Relaxed structures: ZnSnP2

A uniaxial stress strained ZnSnP2 along [001]. Positive strain is tensile. The atoms and the rest of the lattice relaxed, so that the only stress is the imposed one.

ZnSnP2 (I-42d), relaxed in CAM-B3LYP+SOC (our DFT code):
{"group": "I-42d", "cell": {"a": 5.674, "c": 11.353}, "sites": [["P", "8d", 0.234, 0.75, 0.125], ["Sn", "4b", 0, 0, 0.5], ["Zn", "4a", 0, 0, 0]]}

ZnSnP2 (I-42d), -0.8% uniaxial strain along [001], relaxed in HSE06 (our DFT code):
{"group": "I-42d", "cell": {"a": 5.684, "c": 11.255}, "sites": [["P", "8d", 0.2325, 0.75, 0.125], ["Sn", "4b", 0, 0, 0.5], ["Zn", "4a", 0, 0, 0]]}

ZnSnP2 (I-42d), -0.8% uniaxial strain along [001], relaxed in PBEsol (our DFT code):
{"group": "I-42d", "cell": {"a": 5.637, "c": 11.191}, "sites": [["P", "8d", 0.2257, 0.75, 0.125], ["Sn", "4b", 0, 0, 0.5], ["Zn", "4a", 0, 0, 0]]}

ZnSnP2 (I-42d), -0.8% uniaxial strain along [001], relaxed in r2SCAN (our DFT code):
{"group": "I-42d", "cell": {"a": 5.665, "c": 11.236}, "sites": [["P", "8d", 0.2284, 0.75, 0.125], ["Sn", "4b", 0, 0, 0.5], ["Zn", "4a", 0, 0, 0]]}

ZnSnP2 (I-42d), -0.8% uniaxial strain along [001], relaxed in LDA (CP2K):
{"group": "I-42d", "cell": {"a": 5.585, "c": 11.074}, "sites": [["P", "8d", 0.2275, 0.75, 0.125], ["Sn", "4b", 0, 0, 0.5], ["Zn", "4a", 0, 0, 0]]}

ZnSnP2 (I-42d), +0.8% uniaxial strain along [001], relaxed in HSE06 (our DFT code):
{"group": "I-42d", "cell": {"a": 5.654, "c": 11.437}, "sites": [["P", "8d", 0.2322, 0.75, 0.125], ["Sn", "4b", 0, 0, 0.5], ["Zn", "4a", 0, 0, 0]]}

ZnSnP2 (I-42d), +0.8% uniaxial strain along [001], relaxed in PBEsol (our DFT code):
{"group": "I-42d", "cell": {"a": 5.607, "c": 11.371}, "sites": [["P", "8d", 0.2254, 0.75, 0.125], ["Sn", "4b", 0, 0, 0.5], ["Zn", "4a", 0, 0, 0]]}

ZnSnP2 (I-42d), +0.8% uniaxial strain along [001], relaxed in r2SCAN (our DFT code):
{"group": "I-42d", "cell": {"a": 5.636, "c": 11.417}, "sites": [["P", "8d", 0.2281, 0.75, 0.125], ["Sn", "4b", 0, 0, 0.5], ["Zn", "4a", 0, 0, 0]]}

ZnSnP2 (I-42d), +0.8% uniaxial strain along [001], relaxed in LDA (CP2K):
{"group": "I-42d", "cell": {"a": 5.556, "c": 11.253}, "sites": [["P", "8d", 0.2272, 0.75, 0.125], ["Sn", "4b", 0, 0, 0.5], ["Zn", "4a", 0, 0, 0]]}

ZnSnP2 (I-42d), +1.6% uniaxial strain along [001], relaxed in HSE06 (our DFT code):
{"group": "I-42d", "cell": {"a": 5.64, "c": 11.528}, "sites": [["P", "8d", 0.2321, 0.75, 0.125], ["Sn", "4b", 0, 0, 0.5], ["Zn", "4a", 0, 0, 0]]}

ZnSnP2 (I-42d), +1.6% uniaxial strain along [001], relaxed in PBEsol (our DFT code):
{"group": "I-42d", "cell": {"a": 5.592, "c": 11.462}, "sites": [["P", "8d", 0.2252, 0.75, 0.125], ["Sn", "4b", 0, 0, 0.5], ["Zn", "4a", 0, 0, 0]]}

ZnSnP2 (I-42d), +1.6% uniaxial strain along [001], relaxed in r2SCAN (our DFT code):
{"group": "I-42d", "cell": {"a": 5.622, "c": 11.507}, "sites": [["P", "8d", 0.228, 0.75, 0.125], ["Sn", "4b", 0, 0, 0.5], ["Zn", "4a", 0, 0, 0]]}

ZnSnP2 (I-42d), +1.6% uniaxial strain along [001], relaxed in CAM-B3LYP+SOC (our DFT code):
{"group": "I-42d", "cell": {"a": 5.646, "c": 11.535}, "sites": [["P", "8d", 0.2338, 0.75, 0.125], ["Sn", "4b", 0, 0, 0.5], ["Zn", "4a", 0, 0, 0]]}

ZnSnP2 (I-42d), +1.6% uniaxial strain along [001], relaxed in LDA (CP2K):
{"group": "I-42d", "cell": {"a": 5.542, "c": 11.342}, "sites": [["P", "8d", 0.227, 0.75, 0.125], ["Sn", "4b", 0, 0, 0.5], ["Zn", "4a", 0, 0, 0]]}

ZnSnP2 (I-42d), +1.6% uniaxial strain along [001], other dimensions held, relaxed in HSE06 (our DFT code):
{"group": "I-42d", "cell": {"a": 5.669, "c": 11.528}, "sites": [["P", "8d", 0.2327, 0.75, 0.125], ["Sn", "4b", 0, 0, 0.5], ["Zn", "4a", 0, 0, 0]]}

ZnSnP2 (I-42d), +1.6% uniaxial strain along [001], other dimensions held, relaxed in PBEsol (our DFT code):
{"group": "I-42d", "cell": {"a": 5.622, "c": 11.462}, "sites": [["P", "8d", 0.2258, 0.75, 0.125], ["Sn", "4b", 0, 0, 0.5], ["Zn", "4a", 0, 0, 0]]}

ZnSnP2 (I-42d), +1.6% uniaxial strain along [001], other dimensions held, relaxed in r2SCAN (our DFT code):
{"group": "I-42d", "cell": {"a": 5.651, "c": 11.507}, "sites": [["P", "8d", 0.2285, 0.75, 0.125], ["Sn", "4b", 0, 0, 0.5], ["Zn", "4a", 0, 0, 0]]}

ZnSnP2 (I-42d), +1.6% uniaxial strain along [001], other dimensions held, relaxed in LDA (CP2K):
{"group": "I-42d", "cell": {"a": 5.571, "c": 11.342}, "sites": [["P", "8d", 0.2274, 0.75, 0.125], ["Sn", "4b", 0, 0, 0.5], ["Zn", "4a", 0, 0, 0]]}
